Relaxed structures: TaNbO5

In TaNbO5, one O atom in 20 (next to 2 Ta) was replaced by H, N or F. All runs used one cell of 28 atoms, in which the atoms and the lattice relaxed.

H substituting for O (next to 2 Ta) in TaNbO5 (Pm), 1 in 20, relaxed in r2SCAN:
28
Lattice="0 -7.7 0 1.9638 3.85 6.5097 -7.6508 -3.85 0.0589" pbc="T T T"
O -0.927 -7.553 0.898
O -0.927 -3.997 0.898
O -4.797 -7.813 0.954
O -4.797 -3.737 0.954
H -6.673 -9.625 1.245
O -2.728 -1.925 1.307
Ta -6.687 -7.672 1.396
Ta -2.856 -7.701 1.378
O -6.708 -5.775 1.418
O -2.975 -5.775 1.39
Ta -6.687 -3.878 1.396
Ta -2.856 -3.849 1.378
O -6.679 -7.875 3.253
O -2.834 -3.796 3.287
O -6.679 -3.675 3.253
O -2.834 -0.054 3.287
O 0.988 -1.925 4.981
Nb 0.992 -3.852 5.128
Nb 0.992 0.002 5.128
O -2.797 -5.775 5.184
Nb -2.825 -3.851 5.169
Nb -2.825 0.001 5.169
O -2.871 -1.925 5.314
O 1.019 1.925 5.265
O -0.904 -3.825 5.729
O -0.904 -0.025 5.729
O -4.744 -3.899 5.764
O -4.744 0.049 5.764

H substituting for O (next to 2 Ta) in TaNbO5 (Pm), 1 in 20, relaxed in PBEsol:
28
Lattice="0 -7.6982 0 1.9632 3.8491 6.4879 -7.6491 -3.8491 0.059" pbc="T T T"
O -4.796 -7.813 0.949
O -0.927 -7.551 0.89
O -0.927 -3.996 0.89
O -4.796 -3.734 0.949
H -6.672 -9.623 1.23
O -2.725 -1.925 1.306
Ta -6.686 -7.671 1.387
Ta -2.855 -7.699 1.371
O -6.706 -5.774 1.406
O -2.971 -5.774 1.382
Ta -6.686 -3.876 1.387
Ta -2.855 -3.848 1.371
O -6.678 -7.868 3.247
O -6.678 -3.679 3.247
O -2.835 -3.8 3.28
O -2.835 -0.049 3.28
O 0.987 -1.925 4.973
Nb 0.991 -3.851 5.118
Nb 0.991 0.002 5.118
O -2.796 -5.774 5.174
Nb -2.825 -3.85 5.16
Nb -2.825 0.001 5.16
O 1.016 1.925 5.246
O -2.866 -1.925 5.296
O -4.744 -3.898 5.742
O -0.904 -3.826 5.707
O -4.744 0.049 5.742
O -0.904 -0.023 5.707

F substituting for O (next to 2 Ta) in TaNbO5 (Pm), 1 in 20, relaxed in r2SCAN:
28
Lattice="0 -7.7645 0 1.9651 3.8822 6.5106 -7.6599 -3.8822 0.0603" pbc="T T T"
O -4.799 -7.804 0.946
O -0.931 -7.703 0.895
O -0.931 -3.944 0.895
O -4.799 -3.842 0.946
F -6.682 -9.706 1.274
O -2.811 -1.941 1.34
Ta -2.86 -7.764 1.375
Ta -6.694 -7.683 1.395
O -6.708 -5.823 1.425
O -2.901 -5.823 1.365
Ta -6.694 -3.964 1.395
Ta -2.86 -3.882 1.375
O -6.686 -7.855 3.263
O -2.84 -3.867 3.286
O -6.686 -3.792 3.263
O -2.84 -0.015 3.286
Nb 0.991 -3.886 5.131
O 1.002 -1.941 5.073
Nb 0.991 0.003 5.131
O -2.832 -5.823 5.224
Nb -2.83 -3.883 5.168
Nb -2.83 0.001 5.168
O 1 1.941 5.205
O -2.843 -1.941 5.261
O -0.909 -3.874 5.726
O -0.909 -0.008 5.726
O -4.748 -3.884 5.759
O -4.748 0.002 5.759

F substituting for O (next to 2 Ta) in TaNbO5 (Pm), 1 in 20, relaxed in PBEsol:
28
Lattice="0 -7.7605 0 1.9664 3.8802 6.4905 -7.6598 -3.8802 0.0585" pbc="T T T"
O -4.799 -7.799 0.937
O -0.932 -7.703 0.887
O -0.932 -3.938 0.887
O -4.799 -3.841 0.937
F -6.684 -9.701 1.288
O -2.815 -1.94 1.334
Ta -2.86 -7.76 1.366
Ta -6.694 -7.68 1.382
O -6.706 -5.82 1.412
O -2.897 -5.82 1.356
Ta -6.694 -3.961 1.382
Ta -2.86 -3.88 1.366
O -6.687 -7.838 3.257
O -2.841 -3.867 3.277
O -6.687 -3.803 3.257
O -2.841 -0.014 3.277
Nb 0.991 -3.883 5.119
O 1.007 -1.94 5.074
Nb 0.991 0.003 5.119
O -2.829 -5.82 5.208
Nb -2.829 -3.881 5.157
O -2.841 -1.94 5.243
Nb -2.829 0.001 5.157
O 1.008 1.94 5.187
O -4.747 -3.885 5.737
O -0.908 -3.873 5.701
O -4.747 0.005 5.737
O -0.908 -0.007 5.701
